Relaxed structures: Li2InAlS4

In Li2InAlS4, one In atom in 4 was replaced by Ga or Ge. All runs used one cell of 32 atoms, in which the atoms and the lattice relaxed.

Li2InAlS4 (I-4), relaxed in PBE (GPAW):
{"group": "I-4", "cell": {"a": 5.685, "c": 10.781}, "sites": [["Al", "2b", 0, 0, 0.5], ["In", "2c", 0, 0.5, 0.25], ["Li", "2a", 0, 0, 0], ["Li", "2d", 0, 0.5, 0.75], ["S", "8g", 0.2321, 0.2389, 0.6176]]}

Ga substituting for In in Li2InAlS4 (I-4), 1 in 4, relaxed in PBE (GPAW):
{"group": "I-4", "cell": {"a": 8.021, "c": 21.339}, "sites": [["Al", "8g", 0.2442, 0.2525, 0.6267], ["Ga", "2d", 0, 0.5, 0.75], ["In", "2a", 0, 0, 0], ["In", "2b", 0, 0, 0.5], ["In", "2c", 0, 0.5, 0.25], ["Li", "4e", 0, 0, 0.2492], ["Li", "4f", 0, 0.5, 0.0037], ["Li", "8g", 0.2469, 0.2526, 0.8731], ["S", "8g", 0.0124, 0.2564, 0.5654], ["S", "8g", 0.0136, 0.7552, 0.316], ["S", "8g", 0.0146, 0.7394, 0.8117], ["S", "8g", 0.0161, 0.2491, 0.0692]]}
